Relaxed structures from a DFT study of As on O's site in PbTiO3 (P4mm)

They can include metastable forms and reference structures, such as a clean host or a free molecule. Learned potentials proposed many of the starting structures, and made any amorphous part.

A periodic cell (AsO35Pb12Ti12, charge -1), relaxed in r2SCAN:
60
Lattice="7.6846 -3.8423 4.4826 3.8423 7.6846 -4.4826 -3.8423 7.6846 4.4826" pbc="T T T"
O 3.832 5.773 -2.835
Ti 5.765 5.801 -2.418
O 5.756 5.911 -0.65
O 1.944 1.959 -0.573
O 1.896 5.814 -0.646
O 2.045 9.57 -0.629
Pb 3.904 3.946 0.015
Pb 7.676 3.863 0.094
Pb 0.009 7.686 0.142
Pb 3.816 7.673 0.076
Pb 7.678 7.655 0.067
Pb 0.001 11.507 0.123
Pb 3.81 11.514 0.079
O 1.914 -0.027 1.446
O 1.9 3.892 1.443
O -0.042 1.919 1.451
O 3.863 1.935 1.46
O 5.753 -0.005 1.649
Ti 1.9 1.919 1.638
O 9.603 3.846 1.623
O 5.759 3.864 1.648
O 7.668 1.916 1.655
O -0.013 5.752 1.653
O 0.005 9.604 1.691
O 3.851 5.719 1.758
O 7.689 5.727 1.756
O 1.872 7.671 1.774
O 1.885 11.528 1.777
O 5.764 7.643 1.881
O 3.809 9.581 1.869
Ti 5.719 1.936 2.04
Ti 9.591 1.938 2.077
Ti 1.924 5.724 2.112
Ti 9.627 5.771 2.087
Ti 5.782 5.767 2.227
Ti 1.931 9.606 2.214
Ti 5.751 9.582 2.21
O 5.658 1.936 3.811
O 5.719 -1.884 3.944
O 1.895 5.616 3.875
As 1.918 1.919 3.96
O -1.881 5.708 3.971
O 5.798 5.73 3.993
O 1.929 9.608 3.974
O 5.746 9.581 4.01
Pb 7.603 0.098 4.484
Pb 0.08 7.603 4.495
Pb 7.603 11.461 4.461
Pb 3.856 3.835 4.573
Pb 3.861 7.677 4.6
O 5.798 0.01 6.212
O 0.007 5.799 6.199
O 3.845 5.79 6.244
O 5.771 7.683 6.161
O 5.801 3.837 6.259
O 3.872 1.922 6.365
O 1.916 3.858 6.377
Ti 5.766 5.755 6.626
Ti 5.751 1.906 6.694
Ti 1.912 5.748 6.666

A periodic cell (AsO35Pb12Ti12, charge +1, atomic moments summing to 1.3 μB), relaxed in r2SCAN:
60
Lattice="7.6846 -3.8423 4.4826 3.8423 7.6846 -4.4826 -3.8423 7.6846 4.4826" pbc="T T T"
O 3.844 5.767 -2.857
Ti 5.75 5.82 -2.414
O 1.945 1.953 -0.577
O 1.975 5.854 -0.635
O 5.751 5.888 -0.649
O 2.044 9.578 -0.628
Pb 3.944 3.976 -0.01
Pb 7.663 3.85 0.095
Pb 0.009 7.678 0.113
Pb 0.012 11.509 0.109
Pb 3.747 7.623 0.164
Pb 7.713 7.588 0.173
Pb 3.767 11.558 0.173
O 1.921 -0.008 1.479
O -0.021 1.937 1.477
Ti 1.918 1.929 1.451
O 3.848 1.927 1.499
O 1.918 3.871 1.486
O 9.61 3.856 1.625
O 5.753 -0.009 1.655
O 7.67 1.923 1.698
O 5.75 3.868 1.662
O 3.849 5.749 1.708
O -0.01 5.751 1.653
O 7.68 5.755 1.741
O 1.9 7.665 1.738
O 0.003 9.594 1.684
O 1.909 11.526 1.727
O 5.76 7.651 1.894
O 3.819 9.583 1.853
Ti 5.713 1.936 2.064
Ti 9.594 1.942 2.082
Ti 1.909 5.706 2.118
Ti 9.648 5.755 2.095
Ti 5.765 5.758 2.239
Ti 1.931 9.603 2.201
Ti 5.748 9.582 2.254
O 5.666 1.927 3.834
O 5.681 -1.829 3.939
As 1.916 1.916 3.905
O 1.896 5.635 3.879
O -1.839 5.669 3.956
O 5.737 5.679 4.009
O 1.923 9.61 3.959
O 5.742 9.591 4.045
Pb 7.561 0.124 4.461
Pb 0.122 7.581 4.474
Pb 7.575 11.436 4.46
Pb 3.847 7.694 4.599
Pb 3.906 3.885 4.674
O 5.77 0.012 6.155
O 5.773 3.834 6.22
O 0.005 5.772 6.152
O 3.844 5.758 6.216
O 5.766 7.679 6.18
O 3.857 1.923 6.367
O 1.914 3.851 6.373
Ti 5.785 5.775 6.601
Ti 5.758 1.901 6.678
Ti 1.903 5.759 6.66

A periodic cell (AsO35Pb12Ti12, charge +3), relaxed in r2SCAN:
60
Lattice="7.6846 -3.8423 4.4826 3.8423 7.6846 -4.4826 -3.8423 7.6846 4.4826" pbc="T T T"
O 3.832 5.752 -2.852
Ti 5.753 5.77 -2.443
O 5.788 5.8 -0.674
O 1.995 5.785 -0.569
O 1.955 9.58 -0.602
O 2.105 2.019 -0.525
Pb 3.9 3.989 0.019
Pb 7.599 3.812 0.079
Pb 0.014 7.694 0.136
Pb 3.767 7.664 0.118
Pb 0.023 11.48 0.082
Pb 3.795 11.518 0.104
Pb 7.695 7.462 0.237
Ti 1.642 1.845 1.33
O 1.868 -0.018 1.477
O -0.141 1.922 1.522
O 5.71 0.027 1.712
O 1.931 3.8 1.7
O 5.713 3.841 1.732
O 9.573 3.826 1.669
O -0.012 5.744 1.692
O 7.622 5.743 1.72
O 3.84 5.779 1.681
O 1.922 7.677 1.7
O 5.777 7.692 1.738
O 0.019 9.62 1.693
O 3.869 9.596 1.694
O 1.946 11.517 1.656
O 7.68 1.9 1.762
O 3.778 1.895 1.933
Ti 9.619 1.92 2.144
Ti 1.901 5.701 2.131
Ti 9.549 5.712 2.128
Ti 5.824 1.946 2.191
Ti 5.693 5.77 2.22
Ti 1.938 9.592 2.161
Ti 5.744 9.594 2.249
As 2.815 1.972 3.423
O 5.544 -1.851 3.934
O -1.868 5.678 3.923
O 1.93 5.757 3.901
O 1.912 9.612 3.926
O 5.824 1.932 3.956
O 5.71 5.773 3.988
O 5.693 9.596 4.016
Pb 0.107 7.543 4.446
Pb 7.489 11.319 4.419
Pb 7.512 0.183 4.469
Pb 3.814 7.712 4.622
Pb 3.932 4.095 4.798
O 5.683 -0.007 6.119
O -0.005 5.764 6.077
O 5.777 7.687 6.204
O 1.923 3.849 6.254
O 5.776 3.883 6.263
O 3.822 1.967 6.369
O 3.844 5.82 6.353
Ti 5.821 5.826 6.647
Ti 5.722 1.92 6.65
Ti 1.856 5.783 6.656

A periodic cell (AsO35Pb12Ti12, atomic moments summing to 0.7 μB), relaxed in r2SCAN:
60
Lattice="7.6846 -3.8423 4.4826 3.8423 7.6846 -4.4826 -3.8423 7.6846 4.4826" pbc="T T T"
O 3.834 5.77 -2.847
Ti 5.756 5.798 -2.42
O 5.764 5.873 -0.656
O 1.942 1.967 -0.572
O 1.91 5.812 -0.645
O 2.057 9.581 -0.649
Pb 3.916 3.96 0.007
Pb 7.661 3.852 0.081
Pb 7.719 7.639 0.117
Pb 0 7.679 0.128
Pb 3.759 7.663 0.09
Pb -0.008 11.503 0.107
Pb 3.759 11.52 0.133
O -0.046 1.929 1.418
O 3.863 1.93 1.441
O 1.921 -0.01 1.487
Ti 1.901 1.908 1.528
O 1.901 3.869 1.496
O 5.747 -0.011 1.638
O 9.603 3.845 1.616
O 5.758 3.866 1.645
O -0.014 5.749 1.648
O 7.665 1.911 1.663
O 3.846 5.728 1.739
O 7.688 5.749 1.723
O 0.003 9.603 1.687
O 1.904 11.522 1.734
O 1.876 7.67 1.751
O 5.764 7.653 1.849
O 3.806 9.578 1.856
Ti 5.708 1.933 2.034
Ti 9.582 1.932 2.075
Ti 1.92 5.711 2.119
Ti 9.638 5.759 2.067
Ti 5.772 5.766 2.21
Ti 1.924 9.597 2.208
Ti 5.745 9.578 2.209
O 5.64 1.924 3.808
O 5.677 -1.855 3.923
As 1.92 1.913 3.913
O 1.889 5.64 3.88
O -1.855 5.68 3.966
O 5.791 5.728 3.977
O 1.927 9.609 3.966
O 5.752 9.579 4.006
Pb 7.574 11.434 4.446
Pb 7.587 0.111 4.46
Pb 0.108 7.584 4.475
Pb 3.91 3.845 4.596
Pb 3.854 7.671 4.589
O 5.771 0.012 6.158
O 5.797 3.837 6.245
O 0.002 5.776 6.158
O 3.846 5.783 6.239
O 5.77 7.678 6.16
O 3.874 1.927 6.362
O 1.917 3.847 6.351
Ti 1.907 5.746 6.643
Ti 5.766 5.762 6.617
Ti 5.76 1.904 6.688

A periodic cell (AsO35Pb12Ti12, charge +2, atomic moments summing to 0.7 μB), relaxed in r2SCAN:
60
Lattice="7.6846 -3.8423 4.4826 3.8423 7.6846 -4.4826 -3.8423 7.6846 4.4826" pbc="T T T"
O 3.835 5.751 -2.879
Ti 5.757 5.782 -2.467
O 5.765 5.825 -0.697
O 2.015 5.833 -0.602
O 2.005 9.558 -0.616
O 2.171 2.003 -0.544
Pb 3.897 4.023 -0.019
Pb 7.576 3.796 0.131
Pb 0.025 7.71 0.113
Pb 3.806 7.665 0.09
Pb 0.019 11.494 0.078
Pb 3.813 11.533 0.079
Pb 7.706 7.471 0.181
Ti 1.712 1.865 1.343
O 1.898 -0.021 1.411
O -0.096 1.902 1.454
O 1.9 3.877 1.467
O 9.593 3.822 1.637
O 0.002 5.777 1.649
O 5.67 0.044 1.743
O 5.669 3.824 1.747
O 3.857 5.787 1.668
O 1.93 7.685 1.679
O 0.03 9.628 1.654
O 3.887 9.594 1.675
O 1.947 11.524 1.651
O 7.635 1.911 1.802
O 7.637 5.695 1.787
O 5.793 7.67 1.786
Ti 9.597 1.934 2.114
Ti 1.918 5.715 2.075
Ti 9.573 5.726 2.115
Ti 1.953 9.603 2.134
O 3.655 1.929 2.201
Ti 5.76 9.577 2.242
Ti 5.706 1.944 2.264
Ti 5.719 5.771 2.251
As 2.418 1.966 3.598
O 5.616 -1.931 3.946
O -1.786 5.679 3.93
O 1.912 5.713 3.854
O 1.911 9.611 3.895
O 5.77 1.948 4.022
O 5.713 5.775 4.016
O 5.662 9.596 4.015
Pb 0.109 7.504 4.42
Pb 7.488 11.353 4.402
Pb 7.548 0.178 4.468
Pb 3.792 7.725 4.665
Pb 3.928 4.034 4.754
O 0.012 5.751 6.093
O 5.761 -0.018 6.181
O 5.779 7.696 6.195
O 1.946 3.844 6.283
O 5.794 3.885 6.285
O 3.846 5.829 6.339
O 3.857 1.946 6.447
Ti 5.746 1.905 6.65
Ti 5.829 5.807 6.629
Ti 1.879 5.757 6.677

A periodic cell (AsO35Pb12Ti12, charge +5), relaxed in r2SCAN:
60
Lattice="7.6846 -3.8423 4.4826 3.8423 7.6846 -4.4826 -3.8423 7.6846 4.4826" pbc="T T T"
O 3.794 5.75 -2.662
Ti 1.903 5.767 -2.192
Ti 5.741 5.8 -2.236
O 1.856 9.684 -0.596
O 5.769 5.785 -0.478
O 1.902 1.807 -0.398
O 1.915 5.813 -0.396
Pb 3.993 3.888 0.022
Pb 11.408 3.673 0.108
Pb 7.723 3.8 0.107
Pb 3.842 7.707 0.107
Pb 7.721 7.66 0.058
Pb 0.128 7.782 0.089
Pb 3.194 11.505 0.12
Ti 1.92 1.863 1.478
O 1.953 3.812 1.587
O -0.004 5.725 1.64
O 3.87 5.787 1.591
O 7.695 5.784 1.611
O 5.781 -0.1 1.693
O 0.012 1.913 1.723
O 3.834 1.853 1.669
O 7.703 1.858 1.74
O 5.751 3.827 1.701
O 5.77 7.735 1.658
O 3.822 9.648 1.737
O 1.923 -0.024 1.763
O 9.568 3.815 1.779
Ti 1.902 5.736 1.798
O 1.932 7.672 1.758
O -0.024 9.575 1.827
O 1.8 11.503 1.807
Ti 5.801 5.773 2.023
Ti 5.763 1.902 2.057
Ti 9.615 5.743 2.099
Ti 5.761 9.56 2.17
Ti 1.918 9.543 2.289
Ti -1.911 9.606 2.264
O 1.926 5.418 3.742
O 5.821 5.729 3.834
O 5.781 -2.051 3.875
O 5.771 1.942 3.855
O -1.957 5.655 3.909
O 5.787 9.621 3.924
As 1.904 3.668 4.015
O 1.952 9.532 4.044
Pb 7.523 0.067 4.47
Pb 4.505 3.899 4.463
Pb 0.076 7.501 4.576
Pb 3.885 7.665 4.641
Pb 7.51 7.647 4.667
O 1.936 3.798 5.847
O 5.754 -0.013 6.095
O 3.844 1.949 6.152
O 5.857 3.828 6.21
O -0.027 5.659 6.186
O 3.905 5.661 6.186
O 5.738 7.643 6.335
Ti 5.721 1.866 6.605
Ti 1.946 5.722 6.609

A periodic cell (AsO35Pb12Ti12, charge +4, atomic moments summing to 0.8 μB), relaxed in r2SCAN:
60
Lattice="7.6846 -3.8423 4.4826 3.8423 7.6846 -4.4826 -3.8423 7.6846 4.4826" pbc="T T T"
O 3.844 5.756 -2.823
Ti 5.756 5.805 -2.408
O 1.987 5.793 -0.551
O 5.805 5.796 -0.635
O 1.951 9.58 -0.561
O 2.005 1.97 -0.516
Pb 3.927 4 -0.012
Pb 7.637 3.819 0.066
Pb 0.007 7.688 0.131
Pb 3.769 7.67 0.129
Pb 0.046 11.494 0.1
Pb 3.799 11.51 0.112
Pb 7.67 7.398 0.277
Ti 1.639 1.922 1.325
O 1.882 0.047 1.604
O -0.131 1.951 1.569
O 5.73 0.017 1.668
O 7.71 1.905 1.738
O 1.933 3.794 1.699
O 5.723 3.845 1.694
O 9.592 3.832 1.689
O -0.038 5.743 1.699
O 3.833 5.763 1.682
O 1.92 7.676 1.718
O 0.001 9.598 1.728
O 3.865 9.597 1.722
O 1.934 11.526 1.677
O 3.806 1.905 1.836
O 7.625 5.723 1.757
O 5.768 7.666 1.769
Ti 5.872 1.944 2.104
Ti 1.889 5.714 2.125
Ti 9.637 1.927 2.164
Ti 5.677 5.737 2.238
Ti 9.553 5.707 2.17
Ti 1.943 9.599 2.179
Ti 5.747 9.58 2.249
As 3.043 1.954 3.41
O 5.552 -1.832 3.916
O 5.803 1.92 3.877
O -1.947 5.72 3.918
O 1.935 5.747 3.896
O 1.916 9.613 3.948
O 5.639 5.701 4.017
O 5.756 9.611 4.014
Pb 0.103 7.554 4.435
Pb 7.511 11.328 4.446
Pb 7.46 0.192 4.451
Pb 3.834 7.705 4.581
Pb 3.898 4.107 4.83
O 5.668 -0.008 6.143
O -0.021 5.774 6.078
O 3.791 1.956 6.248
O 1.911 3.849 6.234
O 5.726 3.872 6.216
O 5.771 7.679 6.219
O 3.827 5.799 6.268
Ti 5.708 1.915 6.641
Ti 1.838 5.795 6.632
Ti 5.828 5.831 6.628

A periodic cell (AsO35Pb12Ti12, charge -1), relaxed in r2SCAN:
60
Lattice="7.6846 -3.8423 4.4826 3.8423 7.6846 -4.4826 -3.8423 7.6846 4.4826" pbc="T T T"
O 3.864 5.566 -2.714
Ti 5.743 5.403 -2.115
O 1.958 1.97 -0.66
O 1.955 5.777 -0.606
O 1.957 9.578 -0.629
O 5.732 5.493 -0.345
Pb 3.878 7.703 0.033
Pb 3.795 3.829 0.114
Pb 7.689 7.681 0.072
Pb 3.805 11.552 0.118
Pb 7.744 3.799 0.153
O 1.865 3.999 1.58
O 0.012 5.838 1.621
O 1.96 7.693 1.632
O 5.777 7.678 1.579
O 0.002 9.559 1.634
O 1.878 11.368 1.57
O 5.599 0.004 1.684
O 7.705 1.857 1.685
O 9.722 3.818 1.675
O 3.848 5.737 1.726
O 7.746 5.77 1.651
O 3.846 9.612 1.726
As 2.114 -0.012 1.843
O 0.029 2.085 1.755
O 5.912 3.837 1.776
O 3.85 2.243 1.903
O 3.847 13.116 1.943
Ti 9.653 1.905 2.123
Ti 5.779 5.747 2.068
Ti 1.92 5.831 2.125
Ti 9.659 5.778 2.095
Ti 1.925 9.551 2.14
Ti 5.782 9.62 2.086
Ti 5.719 1.931 2.167
Ti 1.891 2.263 2.345
O -1.873 5.741 3.804
O 5.813 5.83 3.843
O 5.858 -1.878 3.945
O 5.816 1.899 3.93
O 1.846 5.756 3.897
O 5.812 9.513 3.856
O 1.883 9.64 3.913
O 1.869 2.167 4.114
Pb 0.082 7.693 4.309
Pb 7.656 0.022 4.509
Pb 7.663 3.86 4.505
Pb -3.779 7.646 4.505
Pb 7.648 7.654 4.489
Pb 3.841 3.894 4.612
Pb 3.857 7.701 4.591
O 5.792 0.021 6.122
O 3.864 1.898 6.12
O 5.736 3.868 6.111
O 3.82 5.831 6.14
O 5.761 7.668 6.086
O 2.035 3.845 6.239
Ti 5.779 1.914 6.533
Ti 5.764 5.781 6.556
Ti 1.882 5.759 6.669

A periodic cell (AsO35Pb12Ti12, charge +1), relaxed in r2SCAN:
60
Lattice="7.6846 -3.8423 4.4826 3.8423 7.6846 -4.4826 -3.8423 7.6846 4.4826" pbc="T T T"
O 3.839 5.466 -2.67
Ti 5.681 5.505 -2.165
O 1.987 2.119 -0.721
O 1.919 5.753 -0.618
O 1.993 9.519 -0.642
O 5.739 5.562 -0.396
Pb 0.079 3.853 0.01
Pb 3.812 3.837 0.122
Pb 7.666 3.788 0.121
Pb 3.819 7.65 0.091
Pb 7.73 7.624 0.114
Pb 0.004 7.688 0.051
Pb 3.759 11.595 0.086
As 1.498 0.212 1.642
O 9.732 3.781 1.554
O 5.809 7.64 1.646
O 0.02 9.627 1.62
O 5.683 0.061 1.667
O 7.699 1.901 1.672
O 1.819 3.969 1.717
O 7.765 5.719 1.697
O 0.026 5.832 1.652
O 1.909 7.692 1.691
O 3.83 9.533 1.738
O 2.006 11.43 1.653
O 0.259 1.675 1.839
O 5.849 3.831 1.762
O 3.826 5.747 1.793
O 3.887 2.108 1.957
Ti 5.716 9.56 1.977
Ti 9.649 1.906 2.099
Ti 5.753 5.726 2.125
Ti 9.652 5.684 2.089
Ti 5.807 1.921 2.216
Ti 1.896 5.843 2.213
Ti 1.898 9.572 2.155
Ti 2.117 2.303 2.517
O -1.866 5.684 3.8
O 5.862 9.581 3.787
O 5.806 -1.892 3.852
O 5.797 5.779 3.894
O 1.829 9.632 3.919
O 5.881 1.87 3.982
O 1.79 5.837 3.984
O 1.948 2.064 4.273
Pb -0.03 7.736 4.425
Pb 3.824 7.723 4.547
Pb 7.644 7.671 4.459
Pb 3.909 3.912 4.658
O 5.706 7.696 6.002
O 5.932 -0.102 6.15
O 3.788 5.809 6.142
O 3.897 1.901 6.152
O 1.869 3.91 6.239
O 5.752 3.866 6.176
O -0.172 5.913 6.232
Ti 5.817 1.874 6.53
Ti 5.784 5.829 6.514
Ti 1.845 5.834 6.561
Pb 3.567 3.756 8.444

A periodic cell (AsO35Pb12Ti12, charge +3), relaxed in r2SCAN:
60
Lattice="7.6846 -3.8423 4.4826 3.8423 7.6846 -4.4826 -3.8423 7.6846 4.4826" pbc="T T T"
O 3.864 5.756 -2.879
Ti 5.712 5.561 -2.45
O 5.686 5.712 -0.691
O 1.956 9.542 -0.652
O 1.989 5.815 -0.591
O 1.842 1.796 -0.446
Pb 3.792 7.614 0.009
Pb 7.598 3.816 0.091
Pb 3.897 3.9 0.117
Pb -0.005 3.959 0.068
Pb 7.741 7.631 0.092
Pb -0.009 7.678 0.091
Pb 3.793 11.509 0.077
As 1.414 0.721 0.981
O 9.671 3.825 1.571
O 5.783 7.601 1.633
O 3.795 9.565 1.647
O 5.761 0.04 1.724
O 7.734 1.93 1.707
O 5.818 3.857 1.684
O 1.92 3.993 1.73
O 0.029 5.82 1.72
O 3.859 5.765 1.722
O 7.708 5.755 1.702
O 1.931 7.695 1.681
O 1.949 11.453 1.675
O 0.267 1.836 1.81
O -0.014 9.581 1.762
Ti 5.664 9.462 1.92
O 3.923 2.055 1.964
Ti 9.65 1.92 2.132
Ti 9.585 5.7 2.079
Ti 5.832 1.927 2.217
Ti 5.754 5.734 2.183
Ti 1.94 5.85 2.19
Ti 1.894 9.552 2.162
Ti 2.181 2.354 2.541
O 5.69 9.409 3.763
O 5.776 -1.898 3.9
O -1.887 5.688 3.93
O 1.921 9.565 3.93
Pb 7.116 11.193 3.927
O 5.899 1.908 3.982
O 5.785 5.775 3.956
O 1.874 5.884 3.976
O 1.957 1.909 4.265
Pb 0.299 7.614 4.482
Pb 7.606 7.596 4.5
Pb 3.926 7.714 4.599
Pb 3.906 3.869 4.719
O 5.888 -0.056 6.161
O 3.883 1.898 6.221
O 1.876 3.879 6.226
O 5.752 3.857 6.226
O 3.851 5.76 6.242
O -0.082 5.901 6.163
O 5.79 7.655 6.24
Ti 1.878 5.797 6.617
Ti 5.796 1.867 6.654
Ti 5.75 5.731 6.662

A periodic cell (AsO35Pb12Ti12, atomic moments summing to 0.7 μB), relaxed in r2SCAN:
60
Lattice="7.6846 -3.8423 4.4826 3.8423 7.6846 -4.4826 -3.8423 7.6846 4.4826" pbc="T T T"
O 3.896 5.626 -2.689
Ti 5.745 5.401 -2.082
O 1.979 2.004 -0.706
O 1.967 5.765 -0.598
O 1.969 9.578 -0.613
O 5.721 5.536 -0.314
Pb 0.017 3.841 0.03
Pb -0.006 7.698 0.012
Pb 3.881 7.681 0.066
Pb 7.702 7.654 0.113
Pb 3.791 11.577 0.121
Pb 3.807 3.806 0.154
Pb 7.708 3.784 0.178
O 9.718 3.82 1.638
O 1.878 3.989 1.634
O 0.021 5.831 1.631
O 1.957 7.691 1.634
O 5.788 7.678 1.634
O 0.015 9.553 1.615
O 1.883 11.383 1.586
As 2.024 -0.007 1.725
O 5.618 0.008 1.663
O 7.702 1.869 1.702
O 7.741 5.738 1.673
O 0.061 2.035 1.793
O 5.843 3.811 1.776
O 3.847 5.752 1.76
O 3.848 9.614 1.753
O 3.812 2.135 1.954
Ti 5.776 9.625 2.05
O 3.814 13.218 1.953
Ti 9.671 1.907 2.133
Ti 5.78 5.743 2.092
Ti 1.928 5.834 2.146
Ti 9.676 5.763 2.114
Ti 1.927 9.552 2.13
Ti 5.729 1.901 2.191
Ti 1.902 2.267 2.41
O -1.88 5.705 3.766
O 5.894 9.623 3.838
O 5.905 -1.92 3.92
O 1.831 5.799 3.921
O 5.82 5.805 3.867
O 1.843 9.609 3.904
O 5.831 1.866 3.95
O 1.857 2.12 4.174
Pb 0.061 7.703 4.21
Pb 7.572 11.492 4.348
Pb 7.674 7.68 4.474
Pb 3.867 3.904 4.6
Pb 3.848 7.711 4.589
O 5.789 -0.015 6.105
O 3.864 1.902 6.093
O 5.734 3.866 6.115
O 3.828 5.851 6.119
O 5.792 7.702 6.059
O 2.02 3.879 6.223
Ti 5.788 1.905 6.501
Ti 5.784 5.799 6.516
Ti 1.885 5.783 6.635

A periodic cell (AsO35Pb12Ti12, charge +2, atomic moments summing to 0.7 μB), relaxed in r2SCAN:
60
Lattice="7.6846 -3.8423 4.4826 3.8423 7.6846 -4.4826 -3.8423 7.6846 4.4826" pbc="T T T"
O 3.854 5.52 -2.706
Ti 5.713 5.508 -2.277
O 1.945 2.055 -0.634
O 1.926 5.774 -0.606
O 1.959 9.518 -0.624
O 5.749 5.616 -0.517
Pb 0.061 3.889 0.038
Pb 7.653 3.805 0.097
Pb 3.827 3.867 0.091
Pb 3.775 7.623 0.093
Pb 7.763 7.635 0.104
Pb -0.018 7.685 0.071
Pb 3.785 11.564 0.078
As 1.32 0.341 1.531
O 9.734 3.803 1.559
O 5.82 7.624 1.637
O 5.732 0.054 1.678
O 7.715 1.927 1.674
O 5.811 3.836 1.709
O 1.867 3.98 1.738
O 7.737 5.711 1.691
O 0.02 5.815 1.694
O 1.909 7.686 1.671
O 3.826 9.518 1.682
O 0.014 9.623 1.675
O 2.028 11.429 1.684
O 3.83 5.772 1.761
O 0.246 1.756 1.898
O 3.901 2.033 1.889
Ti 5.707 9.511 1.94
Ti 9.653 1.921 2.11
Ti 5.747 5.727 2.127
Ti 9.598 5.692 2.108
Ti 1.892 9.554 2.148
Ti 5.835 1.933 2.198
Ti 1.896 5.846 2.22
Ti 2.172 2.32 2.516
O 5.817 9.54 3.765
O 5.797 -1.907 3.853
O -1.9 5.685 3.884
O 5.79 5.773 3.893
O 1.852 9.567 3.916
O 5.883 1.895 3.963
O 1.797 5.892 3.994
O 1.994 1.994 4.255
Pb 7.619 7.656 4.47
Pb 0.115 7.753 4.506
Pb 3.887 7.716 4.553
Pb 3.94 3.901 4.674
O 5.721 7.689 6.079
O 5.9 -0.088 6.171
O 3.902 1.908 6.177
O 1.87 3.894 6.217
O 5.753 3.858 6.205
O 3.806 5.78 6.165
O -0.134 5.922 6.199
Ti 5.809 1.882 6.613
Ti 1.861 5.827 6.559
Ti 5.774 5.808 6.593
Pb 3.455 3.7 8.342

A periodic cell (AsO35Pb12Ti12, charge +5), relaxed in r2SCAN:
60
Lattice="7.6846 -3.8423 4.4826 3.8423 7.6846 -4.4826 -3.8423 7.6846 4.4826" pbc="T T T"
O 3.936 5.959 -2.777
Ti 5.861 5.926 -2.344
Ti 2.079 5.816 -2.164
O 1.962 2.043 -0.821
O 5.86 5.748 -0.584
O 2.079 5.667 -0.405
O 1.868 9.618 -0.412
Pb 10.899 3.836 0.042
Pb 0.161 11.753 -0.008
Pb 0.091 3.708 0.119
Pb 3.901 3.889 0.061
Pb 7.478 3.898 0.103
Pb 7.612 7.632 0.079
Pb 0.152 7.722 0.173
Pb 3.896 7.679 0.205
O 0.023 9.638 1.619
O 0.089 5.61 1.69
O 3.903 5.713 1.717
O 3.852 9.644 1.687
O 1.944 11.641 1.686
O 5.629 0.214 1.839
O 2.155 3.637 1.778
O 9.547 3.849 1.821
O 7.592 5.663 1.829
O 1.936 7.649 1.753
O 2.236 0.221 1.926
O -0.099 1.89 1.855
O 7.83 1.9 1.93
O 5.624 3.68 1.86
O 5.739 7.656 1.866
Ti 1.956 9.74 2.02
Ti 5.779 9.663 2.013
Ti 1.982 5.72 2.073
Ti 9.493 5.748 2.312
Ti 5.745 5.779 2.314
Ti 1.656 1.904 2.403
Ti 6.095 1.96 2.442
O -1.872 5.713 3.727
As -1.871 7.857 3.779
O 1.969 9.65 3.829
O 5.755 9.726 3.843
O 5.726 -1.936 3.926
O 1.988 5.793 3.889
O 5.714 5.799 4.11
O 5.853 1.9 4.214
O 1.926 1.95 4.178
Pb 0.709 7.675 4.367
Pb 4.06 7.939 4.423
Pb 3.744 3.912 4.548
Pb -0.014 3.99 4.554
O 0.074 5.826 6.092
O 3.838 5.946 6.141
O 5.896 7.858 6.099
O 5.688 -0.113 6.212
O 3.858 1.918 6.157
O 1.992 3.927 6.217
Ti 5.798 6.025 6.259
Ti 5.777 1.736 6.377
O 5.777 3.886 6.47
Ti 1.949 5.806 6.631

A periodic cell (AsO35Pb12Ti12, charge +4, atomic moments summing to 0.8 μB), relaxed in r2SCAN:
60
Lattice="7.6846 -3.8423 4.4826 3.8423 7.6846 -4.4826 -3.8423 7.6846 4.4826" pbc="T T T"
O 3.907 5.857 -2.888
Ti 5.727 5.559 -2.421
O 5.677 5.663 -0.656
O 1.989 9.52 -0.674
O 2.022 5.807 -0.603
O 1.876 1.893 -0.536
Pb 3.775 7.593 0.006
Pb 7.515 3.818 0.107
Pb 3.873 3.908 0.116
Pb -0.002 3.977 0.059
Pb 7.755 7.624 0.114
Pb 0.014 7.67 0.093
Pb 3.779 11.541 0.065
As 1.394 0.688 0.713
O 9.648 3.831 1.522
O 3.798 9.578 1.645
O 5.779 0.046 1.717
O 0.349 1.748 1.724
O 7.718 1.937 1.749
O 5.751 3.838 1.743
O 7.679 5.737 1.743
O 0.046 5.797 1.72
O 5.773 7.596 1.669
O 1.931 7.689 1.701
O 0.005 9.588 1.698
O 1.932 11.462 1.663
O 1.936 3.954 1.848
O 3.848 5.768 1.752
O 3.859 1.918 1.937
Ti 5.657 9.444 1.896
Ti 9.66 1.934 2.117
Ti 9.552 5.695 2.062
Ti 1.901 9.556 2.148
Ti 5.819 1.925 2.241
Ti 5.729 5.729 2.237
Ti 1.943 5.847 2.231
Ti 2.147 2.281 2.522
O 5.69 9.455 3.769
O 5.79 -1.891 3.898
O -1.858 5.688 3.923
O 1.911 9.592 3.921
Pb 6.963 11.242 3.897
O 5.875 1.875 4.002
O 5.773 5.782 4.014
O 1.883 5.889 4.014
O 1.962 1.931 4.263
Pb 0.317 7.642 4.473
Pb 7.651 7.648 4.471
Pb 3.918 7.742 4.596
Pb 3.901 3.863 4.712
O 5.889 -0.072 6.161
O 3.88 1.895 6.245
O 5.764 3.857 6.231
O 3.861 5.787 6.215
O -0.074 5.906 6.178
O 5.834 7.699 6.2
O 1.914 3.882 6.267
Ti 5.776 5.761 6.543
Ti 5.801 1.88 6.65
Ti 1.885 5.826 6.602
